Computed properties of Ni2CuTi5 (Imm2)

Ni2CuTi5 was built from Ni2AgAl5 (Imm2; itself made from Al by substitution) by replacing Ag by Cu, then replacing Al by Ti.

We optimised the atoms and lattice with plane-wave r2SCAN in our DFT code, keeping the symmetry. For comparison we relaxed it with the hybrid HSE06 (our DFT code) and PBEsol (our DFT code).

Computing times, on virtual CPUs of a shared AMD EPYC server
Method | k-points | One run
r2SCAN (our DFT code) | 9×9×9 | 2.7 min on 1 CPU
PBEsol (our DFT code) | 9×9×9 | 1.8 min on 1 CPU
rMS-RPBEl (VASP) | 9×9×9 | not given
r2SCAN+rVV10 (our DFT code) | 9×9×9 | 1.9 min on 1 CPU
HSE03 (our DFT code) | 7×7×7 | 2.4 min on 6 CPUs
HSE06 (our DFT code) | 7×7×7 | 2.2 min on 6 CPUs
One run is the wall time to compute the 8-atom cell from scratch, at fixed geometry with those k-points, plus any analysis of its bands, orbitals and charges, which differs between methods.

A machine-learned potential finds that this structure, once disturbed, distorts and gains at least 11 meV per atom. The properties listed below are for a state with no moment on Ni. HSE06 tends to make a metal's bands too wide and its moments too large, so a GGA is often nearer to measurement. The density of states is a broadened average over interpolated bands, and can be 20% or more from the value at the Fermi level itself.

Property | Method and value
Formation energy (eV/atom) | r2SCAN gives −0.104, HSE06 gives −0.026, PBEsol gives −0.136
Volume per atom (Å³) | r2SCAN gives 14.25, HSE06 gives 14.32, PBEsol gives 13.91
Bulk modulus (GPa) | PBEsol gives 145
Density of states at E_F (states/eV per atom) | r2SCAN gives 1.36, HSE06 gives 0.77, PBEsol gives 1.45
Shear modulus (GPa) | PBEsol gives 28

It has no band gap in r2SCAN, and the states at the Fermi level are mainly Ti d. It has none in HSE03 or HSE06 either. The force field EAM disagrees on the bulk modulus, giving 104 GPa. The machine-learned potential SevenNet-l3i5 has no result, as it relaxes the crystal to another structure.

At 0 K, PBEsol finds no imaginary vibration at the zone centre.

The crystal is orthorhombic (Imm2). Its primitive cell in POSCAR format:
Ni2CuTi5
1.0
0 -3.9268 0
-3.7226 0 0
1.8613 -1.9634 -7.8001
Ti Ni Cu
5 2 1
Direct
0.9974 0.0026 0.0053
0.3825 0.1175 0.235
0.2444 0.7556 0.5112
0.1169 0.3831 0.7662
0.7578 0.2422 0.4844
0.4998 0.5002 0.0003
0.8834 0.6166 0.2332
0.6178 0.8822 0.7645